Relaxed structures: YVO4

In YVO4, one V atom in 8 was replaced by Zn or As. All runs used one cell of 48 atoms, in which the atoms and the lattice relaxed.

Zn substituting for V in YVO4 (I41/amd), 1 in 8, spin-polarized, relaxed in r2SCAN:
{"group": "I-42m", "cell": {"a": 10.097, "c": 12.668}, "sites": [["O", "8i", 0.092, 0.092, 0.9141], ["O", "8i", 0.0951, 0.0951, 0.399], ["O", "8i", 0.1559, 0.1559, 0.7097], ["O", "8i", 0.1601, 0.1601, 0.2046], ["O", "16j", 0.0906, 0.4068, 0.8361], ["O", "16j", 0.1552, 0.3394, 0.5351], ["V", "2a", 0, 0, 0], ["V", "4d", 0, 0.5, 0.25], ["V", "8i", 0.2471, 0.2471, 0.6212], ["Y", "4c", 0, 0.5, 0], ["Y", "4e", 0, 0, 0.2467], ["Y", "8i", 0.2481, 0.2481, 0.8715], ["Zn", "2b", 0, 0, 0.5]]}

Zn substituting for V in YVO4 (I41/amd), 1 in 8, spin-polarized, relaxed in PBEsol:
{"group": "I-42m", "cell": {"a": 10.059, "c": 12.577}, "sites": [["O", "8i", 0.0927, 0.0927, 0.914], ["O", "8i", 0.0934, 0.0934, 0.3975], ["O", "8i", 0.1565, 0.1565, 0.7118], ["O", "8i", 0.1594, 0.1594, 0.2059], ["O", "16j", 0.0908, 0.4064, 0.8368], ["O", "16j", 0.1545, 0.3393, 0.5353], ["V", "2a", 0, 0, 0], ["V", "4d", 0, 0.5, 0.25], ["V", "8i", 0.2472, 0.2472, 0.6222], ["Y", "4c", 0, 0.5, 0], ["Y", "4e", 0, 0, 0.2466], ["Y", "8i", 0.2496, 0.2496, 0.873], ["Zn", "2b", 0, 0, 0.5]]}

Zn substituting for V in YVO4 (I41/amd), 1 in 8, spin-polarized, relaxed in r2SCAN+rVV10:
{"group": "I-42m", "cell": {"a": 10.06, "c": 12.646}, "sites": [["O", "8i", 0.0923, 0.0923, 0.9141], ["O", "8i", 0.0951, 0.0951, 0.3991], ["O", "8i", 0.1558, 0.1558, 0.7098], ["O", "8i", 0.1597, 0.1597, 0.2047], ["O", "16j", 0.0908, 0.4065, 0.8362], ["O", "16j", 0.1549, 0.3395, 0.5351], ["V", "2a", 0, 0, 0], ["V", "4d", 0, 0.5, 0.25], ["V", "8i", 0.2471, 0.2471, 0.6212], ["Y", "4c", 0, 0.5, 0], ["Y", "4e", 0, 0, 0.2467], ["Y", "8i", 0.2482, 0.2482, 0.8716], ["Zn", "2b", 0, 0, 0.5]]}

As substituting for V in YVO4 (I41/amd), 1 in 8, relaxed in r2SCAN:
{"group": "I-42m", "cell": {"a": 10.07, "c": 12.574}, "sites": [["As", "2b", 0, 0, 0.5], ["O", "8i", 0.0902, 0.0902, 0.4131], ["O", "8i", 0.0924, 0.0924, 0.9136], ["O", "8i", 0.1579, 0.1579, 0.213], ["O", "8i", 0.1582, 0.1582, 0.7127], ["O", "16j", 0.0921, 0.4079, 0.8369], ["O", "16j", 0.1578, 0.3418, 0.539], ["V", "2a", 0, 0, 0], ["V", "4d", 0, 0.5, 0.25], ["V", "8i", 0.25, 0.25, 0.126], ["Y", "4c", 0, 0.5, 0], ["Y", "4e", 0, 0, 0.2488], ["Y", "8i", 0.2489, 0.2489, 0.3766]]}

As substituting for V in YVO4 (I41/amd), 1 in 8, relaxed in PBEsol:
{"group": "I-42m", "cell": {"a": 10.043, "c": 12.489}, "sites": [["As", "2b", 0, 0, 0.5], ["O", "8i", 0.0906, 0.0906, 0.4115], ["O", "8i", 0.0926, 0.0926, 0.9131], ["O", "8i", 0.1577, 0.1577, 0.2134], ["O", "8i", 0.1579, 0.1579, 0.7134], ["O", "16j", 0.0922, 0.4074, 0.8375], ["O", "16j", 0.1574, 0.3419, 0.5383], ["V", "2a", 0, 0, 0], ["V", "4d", 0, 0.5, 0.25], ["V", "8i", 0.2499, 0.2499, 0.626], ["Y", "4c", 0, 0.5, 0], ["Y", "4e", 0, 0, 0.2485], ["Y", "8i", 0.249, 0.249, 0.3765]]}

As substituting for V in YVO4 (I41/amd), 1 in 8, relaxed in r2SCAN+rVV10:
{"group": "I-42m", "cell": {"a": 10.033, "c": 12.553}, "sites": [["As", "2b", 0, 0, 0.5], ["O", "8i", 0.0905, 0.0905, 0.413], ["O", "8i", 0.0926, 0.0926, 0.9135], ["O", "8i", 0.1576, 0.1576, 0.2131], ["O", "8i", 0.1579, 0.1579, 0.7128], ["O", "16j", 0.0922, 0.4075, 0.837], ["O", "16j", 0.1575, 0.342, 0.5389], ["V", "2a", 0, 0, 0], ["V", "4d", 0, 0.5, 0.25], ["V", "8i", 0.25, 0.25, 0.126], ["Y", "4c", 0, 0.5, 0], ["Y", "4e", 0, 0, 0.2488], ["Y", "8i", 0.2488, 0.2488, 0.3765]]}
